Relaxed structures: SrAg3Se3

In SrAg3Se3, one Ag atom in 12 was replaced by Au or Bi. All runs used one cell of 28 atoms, in which the atoms and the lattice relaxed.

SrAg3Se3 (R-3), relaxed in r2SCAN:
{"group": "R-3", "cell": {"a": 7.542, "c": 21.909}, "sites": [["Ag", "18f", 0.0006, 0.3371, 0.1246], ["Se", "18f", 0.0008, 0.3324, 0.917], ["Sr", "6c", 0, 0, 0.3336]]}

SrAg3Se3 (R-3), relaxed in PBEsol:
{"group": "R-3", "cell": {"a": 7.427, "c": 21.46}, "sites": [["Ag", "18f", 0.0003, 0.6558, 0.8754], ["Se", "18f", 0.0004, 0.3255, 0.9176], ["Sr", "6c", 0, 0, 0.3335]]}

Au substituting for Ag in SrAg3Se3 (R-3), 1 in 12, relaxed in r2SCAN:
28
Lattice="-7.5257 -0.0034 -0.0145 3.7599 -6.5158 0.0094 -3.7353 -2.1779 14.7188" pbc="T T T"
Sr 0.02 -4.34 0.035
Sr -3.745 -2.194 0.04
Se -1.252 -6.518 1.844
Se -5 -4.368 1.822
Se -1.228 -2.168 1.827
Ag -6.239 -2.204 2.749
Ag 1.239 -6.525 2.759
Ag -2.484 -4.32 2.758
Ag -1.261 -6.543 4.594
Ag -4.981 -4.343 4.589
Ag -1.26 -2.155 4.591
Se 1.257 -6.503 5.507
Se -2.492 -4.351 5.509
Se -6.273 -2.182 5.5
Sr -3.773 -6.524 7.344
Sr -3.747 -2.166 7.33
Se -8.789 -2.165 9.143
Se -1.256 -6.507 9.169
Se -5.032 -4.326 9.16
Ag -2.515 -4.302 10.042
Ag -6.252 -6.546 10.056
Ag -6.321 -2.141 10.064
Ag -1.24 -6.513 11.891
Ag -4.994 -4.397 11.881
Au -8.714 -2.192 12.544
Se -6.26 -6.533 12.835
Se -2.488 -4.361 12.834
Se -6.202 -2.196 12.852

Au substituting for Ag in SrAg3Se3 (R-3), 1 in 12, relaxed in PBEsol:
28
Lattice="-7.4316 -0.0029 -0.0168 3.7134 -6.4243 -0.0412 -3.6833 -2.0303 14.27" pbc="T T T"
Sr 0.026 -4.23 -0.034
Sr -3.723 -2.094 -0.014
Se -1.291 -6.382 1.714
Se -4.919 -4.3 1.72
Se -1.201 -2.053 1.729
Ag 1.16 -6.395 2.617
Ag -2.431 -4.177 2.634
Ag -6.156 -2.183 2.639
Ag -1.28 -6.47 4.419
Ag -4.863 -4.257 4.434
Ag -1.269 -2.047 4.445
Se 1.214 -6.353 5.325
Se -2.413 -4.268 5.346
Se -6.223 -2.176 5.352
Sr -3.733 -6.426 7.092
Sr -3.71 -2.128 7.115
Se -1.21 -6.367 8.838
Se -5.06 -4.268 8.838
Se -8.673 -2.176 8.95
Ag -2.606 -4.313 9.7
Ag -6.176 -6.486 9.777
Ag -6.175 -2.059 9.779
Ag -1.215 -6.186 11.541
Ag -4.948 -4.238 11.55
Au -8.428 -1.935 11.782
Se -2.438 -4.055 12.413
Se -6.186 -6.35 12.48
Se -6.012 -2.002 12.517

Bi substituting for Ag in SrAg3Se3 (R-3), 1 in 12, relaxed in r2SCAN:
28
Lattice="-7.52 -0.0532 0.0844 3.7144 -6.6305 -0.003 -3.9367 -2.3338 14.9985" pbc="T T T"
Sr -0.176 -4.513 0.235
Sr -3.835 -2.307 0.277
Se -1.382 -6.72 2.023
Se -5.108 -4.543 2.04
Se -1.332 -2.293 2.046
Ag 1.15 -6.677 2.886
Ag -6.292 -2.329 2.947
Ag -2.578 -4.482 2.951
Ag -1.353 -6.727 4.778
Ag -5.059 -4.521 4.813
Ag -1.328 -2.264 4.795
Se 1.192 -6.664 5.645
Se -2.537 -4.492 5.703
Se -6.292 -2.289 5.693
Sr -3.762 -2.236 7.448
Sr -3.784 -6.713 7.472
Se -5.047 -4.414 9.273
Se -8.669 -2.284 9.337
Se -1.299 -6.819 9.449
Ag -2.439 -4.491 9.734
Ag -6.24 -6.659 9.992
Ag -6.041 -2.331 10.664
Ag -4.698 -4.981 11.8
Ag -1.713 -6.284 12.012
Bi -9.475 -2.383 12.192
Se -6.53 -6.525 13.127
Se -6.955 -2.385 13.171
Se -2.874 -4.586 13.618

Bi substituting for Ag in SrAg3Se3 (R-3), 1 in 12, relaxed in PBEsol:
28
Lattice="-7.3875 -0.0427 0.089 3.6576 -6.5222 0.0121 -3.8764 -2.3297 14.7267" pbc="T T T"
Sr -0.186 -4.457 0.239
Sr -3.744 -2.269 0.275
Se -1.394 -6.626 1.991
Se -4.984 -4.513 1.987
Se -1.271 -2.225 2.008
Ag 1.092 -6.573 2.847
Ag -2.494 -4.375 2.899
Ag -6.137 -2.349 2.901
Ag -1.355 -6.664 4.71
Ag -4.917 -4.457 4.723
Ag -1.336 -2.183 4.713
Se 1.151 -6.52 5.563
Se -2.447 -4.418 5.608
Se -6.205 -2.3 5.602
Sr -3.697 -6.602 7.347
Sr -3.705 -2.198 7.328
Se -5.02 -4.37 9.089
Se -8.477 -2.312 9.105
Se -1.234 -6.667 9.322
Ag -2.464 -4.427 9.621
Ag -6.05 -6.649 9.913
Ag -5.946 -2.273 10.411
Ag -4.615 -4.832 11.61
Ag -1.84 -6.268 11.883
Bi -9.272 -2.401 11.958
Se -6.456 -6.422 12.818
Se -6.728 -2.352 12.933
Se -2.883 -4.49 13.46
